Crystal record: Ba2Hf2P3Cl3 (P-6m2)

The starting structure is that of BaZrSe3 (P6_3/mmc), with Zr replaced by Hf and Se replaced by equal parts of P and Cl in one ordered arrangement.

PBEsol: plane-wave DFT (GPAW), gave the structure
PET-OMAD-S: machine-learned potential, relaxed for itself

Computing times, on virtual CPUs of a shared server
Method | k-points | One run
PBEsol (GPAW) | 6×6×5 | 2.1 min on 2 CPUs
PET-OMAD-S | n/a | under 1 s on 1 CPU
One run is the wall time to compute the 10-atom cell from scratch, at fixed geometry with those k-points, plus any analysis of its bands, orbitals and charges, which differs between methods.

A machine-learned potential finds that this structure, once disturbed, distorts and gains at least 13 meV per atom. The density of states is a broadened average over interpolated bands, and can be 20% or more from the value at the Fermi level itself. The formation energy's elemental references include orthorhombic P.

Formation energy (eV/atom): PBEsol gives −1.411, PET-OMAD-S gives −1.406
Volume per atom (Å³): PBEsol gives 23.80, PET-OMAD-S gives 23.68
Bulk modulus (GPa): PET-OMAD-S gives 32
Density of states at E_F (states/eV per atom): PBEsol gives 0.28

It has no band gap in PBEsol, and the states at the Fermi level are mainly Hf d and P p.

At 0 K, PET-OMAD-S finds no imaginary vibration in a supercell of 80 atoms.

data_Ba2Hf2P3Cl3
_symmetry_space_group_name_H-M 'P-6m2'
_symmetry_Int_Tables_number 187
_cell_length_a 6.687
_cell_length_b 6.687
_cell_length_c 6.146
_cell_angle_alpha 90
_cell_angle_beta 90
_cell_angle_gamma 120
loop_
_atom_site_label
_atom_site_fract_x
_atom_site_fract_y
_atom_site_fract_z
P1 0.3684 0.1842 0.5
Cl1 0.1741 0.3482 0
Ba1 0.6667 0.3333 0
Ba2 0.3333 0.6667 0.5
Hf1 0 0 0.277